Relaxed structures: W3VS8

In W3VS8, every V atom was replaced by Nb, Mo or Hf. Each began in the structure of W3VS8, and the atoms and the lattice relaxed within its symmetry.

W3MoS8 (P-6m2), relaxed in PBE+D3(BJ) (GPAW):
{"group": "P-6m2", "cell": {"a": 3.152, "c": 24.221}, "sites": [["Mo", "1e", "2/3", "1/3", 0], ["S", "2h", "1/3", "2/3", 0.0646], ["S", "2h", "1/3", "2/3", 0.4349], ["S", "2i", "2/3", "1/3", 0.1846], ["S", "2i", "2/3", "1/3", 0.3147], ["W", "1f", "2/3", "1/3", 0.5], ["W", "2h", "1/3", "2/3", 0.2497]]}

W3HfS8 (P-6m2), held on the lattice of W3VS8, relaxed in PBE+D3(BJ) (GPAW):
{"group": "P-6m2", "cell": {"a": 3.152, "c": 23.964}, "sites": [["Hf", "1e", "2/3", "1/3", 0], ["S", "2h", "1/3", "2/3", 0.0698], ["S", "2h", "1/3", "2/3", 0.4344], ["S", "2i", "2/3", "1/3", 0.1863], ["S", "2i", "2/3", "1/3", 0.3175], ["W", "1f", "2/3", "1/3", 0.5], ["W", "2h", "1/3", "2/3", 0.2519]]}
